Computed properties of Mg3GaSn4 (Pmmm)

The starting structure is a calculated one from the Alexandria database (agm006058925).

Structure relaxed by r2SCAN in the program VASP. Relaxed separately: PBEsol (GPAW) and the machine-learned potential SevenNet-l3i5.

Computing times, on virtual CPUs of a shared AMD EPYC server
Method | k-points | One run
r2SCAN (VASP) | 8×8×4 | not given
r2SCAN (GPAW) | 8×8×4 | 5 min on 8 CPUs
PBEsol (GPAW) | 8×8×4 | 2.5 min on 6 CPUs
rMS-RPBEl (VASP) | 8×8×4 | not given
SevenNet-l3i5 | n/a | under 1 s on 1 CPU
One run is the wall time to compute the 8-atom cell from scratch, at fixed geometry with those k-points, plus any analysis of its bands, orbitals and charges, which differs between methods.

The density of states is a broadened average over interpolated bands, and can be 20% or more from the value at the Fermi level itself. The k-mesh alone can make changes of about 3% in the density of states, so its trend here is hardly resolved.

The crystal is orthorhombic (Pmmm). Its primitive cell in fractional coordinates:
a, b, c = 4.311, 4.5, 9.572 Å; α, β, γ = 90°, 90°, 90°
Mg 0 0 0
Mg 0 0.5 0.2577
Mg 0 0.5 0.7423
Ga 0 0 0.5
Sn 0.5 0.5 0
Sn 0.5 0.5 0.5
Sn 0.5 0 0.2484
Sn 0.5 0 0.7516

Property | Method and value
Formation energy (eV/atom) | r2SCAN gives −0.007, PBEsol gives −0.122, SevenNet-l3i5 gives −0.075
Volume per atom (Å³) | r2SCAN gives 23.21, PBEsol gives 22.86, SevenNet-l3i5 gives 24.26
Bulk modulus (GPa) | PBEsol gives 52
Density of states at E_F (states/eV per atom) | r2SCAN gives 0.40, PBEsol gives 0.44
Highest phonon at Γ (cm⁻¹) | PBEsol gives 200, SevenNet-l3i5 gives 171

It has no band gap in r2SCAN.

At 0 K, PBEsol finds no imaginary vibration at the zone centre, though SevenNet-l3i5 finds almost no stiffness against one strain.